Crystal record: Ba2DySbS6 (Fm-3m)

This crystal was built from Ba2DySbO6 (Fm-3m) by replacing O by S.

Structure relaxed by PBEsol in the program VASP. Also run on that structure: r2SCAN+SOC (VASP). Relaxed separately: the machine-learned potential MACE-MPA-0.

Computing times, on virtual CPUs of a shared Intel Xeon server
Method | k-points | One run
PBEsol (VASP) | 7×7×7 | 3.1 min on 16 CPUs
r2SCAN+SOC (VASP) | 7×7×7 | 60 min on 16 CPUs
HSEsol (VASP) | 4×4×4 | 49 min on 16 CPUs
MACE-MPA-0 | n/a | under 1 s on 1 CPU
One run is the wall time to compute the 10-atom cell from scratch, at fixed geometry with those k-points, plus any analysis of its bands, orbitals and charges, which differs between methods.

A machine-learned potential finds that this structure, once disturbed, distorts and gains at least 49 meV per atom. The formation energy's elemental references include the S8 molecule. PBEsol: Without U the 4f levels lie too near the Fermi level. r2SCAN+SOC: Without U the 4f levels lie too near the Fermi level; the spins' axis needn't be the easy one; such a functional's orbital moments tend to be too small, by 30 to 50% in metallic Fe and Co and several times over in CoO; the orbital moments and any gap depend on which of an open shell's states the run finds, which needn't be the lowest. The density of states is a broadened average over interpolated bands, and can be 20% or more from the value at the Fermi level itself. The spins were started parallel, and another order may lie lower.

Cubic, Fm-3m (No. 225), with a = 10.074 Å
S 24e (0, 0, 0.2553)
Sb 4b (0, 0, 1/2)
Ba 8c (1/4, 1/4, 1/4)
Dy 4a (0, 0, 0)

Property | PBEsol | r2SCAN+SOC | MACE-MPA-0
Formation energy (eV/atom) | −1.366 | n/a | −1.324
Spin moment per atom (μB) | 0.50 | 0.50 | n/a
Volume per atom (Å³) | 25.56 | n/a | 26.83
Bulk modulus (GPa) | n/a | n/a | 65
Density of states within 0.4 eV of E_F (states/eV per atom) | 0.65 | 0.36 | n/a

It has no band gap in PBEsol, and the states at the Fermi level are mainly Dy f. The hybrid HSE06 in the program VASP has no result, as it failed a test of convergence.

At 0 K, MACE-MPA-0 finds it unstable, with imaginary vibration at the zone centre (down to 76i cm⁻¹).